Monoclinic Fe3Ni5B4 from first principles

Fe3Ni5B4 was modelled from Ni2B (I4/mcm) by replacing 37.5% of the Ni by Fe in an ordered pattern.

Method
The DFT code relaxed the cell in PBE, with the DFT code's soft PAW datasets, plane waves to 420 eV, Gaussian smearing of 0.1 eV. That geometry also served for r2SCAN. A copy was also relaxed with the machine-learned potential SevenNet-l3i5.

Computing times, on virtual CPUs of a shared Intel Xeon (Granite Rapids) server
Method | k-points | One run
PBE | 7×6×6 | 2.3 min on 8 CPUs
r2SCAN | 7×6×6 | 4 min on 4 CPUs
SevenNet-l3i5 | n/a | 1.3 s on 1 CPU
One run is the wall time to compute the 12-atom cell from scratch, at fixed geometry with those k-points, plus any analysis of its bands, orbitals and charges, which differs between methods.

The density of states is a broadened average over interpolated bands, and can be 20% or more from the value at the Fermi level itself. Bulk Fe3Ni5B4 was computed with parallel spins. At its relaxed geometry under PBE, the lower of two antiparallel starts ends about 35 meV per magnetic atom higher, and no other order was tried.

Structure
The crystal is monoclinic, Pm (No. 6), with a = 5.005 Å, b = 4.251 Å, c = 5.033 Å, β = 90.5°. Its sites are B 2c (0.999, 0.249, 0.000), 2c (0.501, 0.236, 0.503); Fe 1b (0.827, 1/2, 0.326), 1a (0.331, 0, 0.838), 1b (0.336, 1/2, 0.169); Ni 1b (0.664, 1/2, 0.829), 1a (0.169, 0, 0.334), 1a (0.669, 0, 0.166), 1b (0.170, 1/2, 0.663), 1a (0.834, 0, 0.671).

Properties
Formation energy (eV/atom): PBE gives −0.249, SevenNet-l3i5 gives −0.288
Spin moment per atom (μB): PBE gives 0.56, r2SCAN gives 0.70
Volume per atom (Å³): PBE gives 8.92, SevenNet-l3i5 gives 8.85
Bulk modulus (GPa): SevenNet-l3i5 gives 214
Density of states within 0.4 eV of E_F (states/eV per atom): PBE gives 0.74, r2SCAN gives 0.57

It has no band gap in PBE, and the states at the Fermi level are mainly Fe d and Ni d.

Stability
At 0 K, SevenNet-l3i5 finds no imaginary vibration at the zone centre. Its PBE energy of mixing from Ni2B and Fe2B in the I4/mcm structure is +51 meV/atom.